InYAl2N4 (Cm)

InYAl2N4 was modelled from InGaAl2N4 (Cm; itself made from AlN by substitution) by replacing Ga by Y.

We optimised the atoms and lattice with plane-wave PBEsol in Quantum ESPRESSO, keeping the symmetry. We then ran the hybrid HSE06@PBE (GPAW) on the result. For comparison we relaxed it with the machine-learned potential PET-OMAD-S.

Computing times, on virtual CPUs of a shared server
Method | k-points | One run
PBEsol (Quantum ESPRESSO) | 8×5×8 | 2.2 min on 6 CPUs
r2SCAN (VASP) | 8×5×8 | not given
HSE06@PBE (GPAW) | 5×3×5 | not given
PET-OMAD-S | n/a | under 1 s on 1 CPU
One run is the wall time to compute the 8-atom cell from scratch, at fixed geometry with those k-points, plus any analysis of its bands, orbitals and charges, which differs between methods.

The HSE06@PBE k-mesh misses a band edge, which was reached by a step of 0.19 eV along the PBEsol bands.

data_InYAl2N4
_symmetry_space_group_name_H-M 'Cm'
_symmetry_Int_Tables_number 8
_cell_length_a 12.485
_cell_length_b 3.366
_cell_length_c 5.749
_cell_angle_alpha 90
_cell_angle_beta 117.3
_cell_angle_gamma 90
loop_
_atom_site_label
_atom_site_fract_x
_atom_site_fract_y
_atom_site_fract_z
N1 0.5816 0 0.9196
N2 0.2975 0 0.9632
N3 0.0757 0 0.401
N4 0.7942 0 0.4631
Al1 0.7488 0 0.087
Al2 0.2448 0 0.5716
Y1 0.9999 0 0.6711
In1 0.4975 0 0.1635

Method | Band gap (eV) | Formation energy (eV/atom) | Volume per atom (Å³) | Bulk modulus (GPa)
PBEsol | 1.47 | −0.983 | 13.42 | n/a
HSE06@PBE | 2.64 | n/a | n/a | n/a
PET-OMAD-S | n/a | −0.975 | 13.46 | 142

In PBEsol the gap is indirect; the valence edge is mainly N p. Local-orbital vdW-DF2 in the program SIESTA disagrees on the volume per atom, giving 14.77 Å³.

At 0 K, PET-OMAD-S finds no imaginary vibration in a supercell of 16 atoms.